Relaxed structures: VCo3

In VCo3, one Co atom in 24 was replaced by Ag or Sb. All runs used one cell of 32 atoms, in which the atoms and the lattice relaxed.

VCo3 (Pm-3m), relaxed in optPBE-vdW (VASP):
{"group": "Pm-3m", "cell": {"a": 3.516}, "sites": [["Co", "3c", 0, 0.5, 0.5], ["V", "1a", 0, 0, 0]]}

Ag substituting for Co in VCo3 (Pm-3m), 1 in 24, relaxed in r2SCAN (our DFT code):
{"group": "P4/mmm", "cell": {"a": 7.022, "c": 6.958}, "sites": [["Ag", "1a", 0, 0, 0], ["Co", "1b", 0, 0, 0.5], ["Co", "1c", 0.5, 0.5, 0], ["Co", "1d", 0.5, 0.5, 0.5], ["Co", "2e", 0, 0.5, 0.5], ["Co", "2f", 0, 0.5, 0], ["Co", "8s", 0, 0.2554, 0.2565], ["Co", "8t", 0.2512, 0.5, 0.2507], ["V", "4j", 0.261, 0.261, 0], ["V", "4k", 0.249, 0.249, 0.5]]}

Ag substituting for Co in VCo3 (Pm-3m), 1 in 24, relaxed in PBEsol (our DFT code):
{"group": "P4/mmm", "cell": {"a": 6.998, "c": 6.941}, "sites": [["Ag", "1a", 0, 0, 0], ["Co", "1b", 0, 0, 0.5], ["Co", "1c", 0.5, 0.5, 0], ["Co", "1d", 0.5, 0.5, 0.5], ["Co", "2e", 0, 0.5, 0.5], ["Co", "2f", 0, 0.5, 0], ["Co", "8s", 0, 0.2554, 0.2564], ["Co", "8t", 0.251, 0.5, 0.2506], ["V", "4j", 0.2608, 0.2608, 0], ["V", "4k", 0.249, 0.249, 0.5]]}

Ag substituting for Co in VCo3 (Pm-3m), 1 in 24, relaxed in optPBE-vdW (VASP):
{"group": "P4/mmm", "cell": {"a": 7.103, "c": 7.038}, "sites": [["Ag", "1a", 0, 0, 0], ["Co", "1b", 0, 0, 0.5], ["Co", "1c", 0.5, 0.5, 0], ["Co", "1d", 0.5, 0.5, 0.5], ["Co", "2e", 0, 0.5, 0.5], ["Co", "2f", 0, 0.5, 0], ["Co", "8s", 0, 0.2556, 0.2568], ["Co", "8t", 0.2511, 0.5, 0.2506], ["V", "4j", 0.2612, 0.2612, 0], ["V", "4k", 0.2489, 0.2489, 0.5]]}

Ag substituting for Co in VCo3 (Pm-3m), 1 in 24, relaxed in HSE06 (our DFT code):
{"group": "P4/mmm", "cell": {"a": 6.987, "c": 6.925}, "sites": [["Ag", "1a", 0, 0, 0], ["Co", "1b", 0, 0, 0.5], ["Co", "1c", 0.5, 0.5, 0], ["Co", "1d", 0.5, 0.5, 0.5], ["Co", "2e", 0, 0.5, 0.5], ["Co", "2f", 0, 0.5, 0], ["Co", "8s", 0, 0.2558, 0.2576], ["Co", "8t", 0.2515, 0.5, 0.2505], ["V", "4j", 0.2613, 0.2613, 0], ["V", "4k", 0.2486, 0.2486, 0.5]]}

Sb substituting for Co in VCo3 (Pm-3m), 1 in 24, relaxed in r2SCAN (our DFT code):
{"group": "P4/mmm", "cell": {"a": 7.062, "c": 6.942}, "sites": [["Co", "1b", 0, 0, 0.5], ["Co", "1c", 0.5, 0.5, 0], ["Co", "1d", 0.5, 0.5, 0.5], ["Co", "2e", 0, 0.5, 0.5], ["Co", "2f", 0, 0.5, 0], ["Co", "8s", 0, 0.2575, 0.2557], ["Co", "8t", 0.2509, 0.5, 0.2516], ["Sb", "1a", 0, 0, 0], ["V", "4j", 0.2667, 0.2667, 0], ["V", "4k", 0.2487, 0.2487, 0.5]]}

Sb substituting for Co in VCo3 (Pm-3m), 1 in 24, relaxed in PBEsol (our DFT code):
{"group": "P4/mmm", "cell": {"a": 7.037, "c": 6.927}, "sites": [["Co", "1b", 0, 0, 0.5], ["Co", "1c", 0.5, 0.5, 0], ["Co", "1d", 0.5, 0.5, 0.5], ["Co", "2e", 0, 0.5, 0.5], ["Co", "2f", 0, 0.5, 0], ["Co", "8s", 0, 0.2577, 0.2555], ["Co", "8t", 0.2509, 0.5, 0.2515], ["Sb", "1a", 0, 0, 0], ["V", "4j", 0.2666, 0.2666, 0], ["V", "4k", 0.2486, 0.2486, 0.5]]}

Sb substituting for Co in VCo3 (Pm-3m), 1 in 24, relaxed in optPBE-vdW (VASP):
{"group": "P4/mmm", "cell": {"a": 7.143, "c": 7.025}, "sites": [["Co", "1b", 0, 0, 0.5], ["Co", "1c", 0.5, 0.5, 0], ["Co", "1d", 0.5, 0.5, 0.5], ["Co", "2e", 0, 0.5, 0.5], ["Co", "2f", 0, 0.5, 0], ["Co", "8s", 0, 0.2579, 0.256], ["Co", "8t", 0.2508, 0.5, 0.2515], ["Sb", "1a", 0, 0, 0], ["V", "4j", 0.2671, 0.2671, 0], ["V", "4k", 0.2484, 0.2484, 0.5]]}

Sb substituting for Co in VCo3 (Pm-3m), 1 in 24, relaxed in HSE06 (our DFT code):
{"group": "P4/mmm", "cell": {"a": 7.024, "c": 6.902}, "sites": [["Co", "1b", 0, 0, 0.5], ["Co", "1c", 0.5, 0.5, 0], ["Co", "1d", 0.5, 0.5, 0.5], ["Co", "2e", 0, 0.5, 0.5], ["Co", "2f", 0, 0.5, 0], ["Co", "8s", 0, 0.2573, 0.2552], ["Co", "8t", 0.251, 0.5, 0.2518], ["Sb", "1a", 0, 0, 0], ["V", "4j", 0.2675, 0.2675, 0], ["V", "4k", 0.2479, 0.2479, 0.5]]}
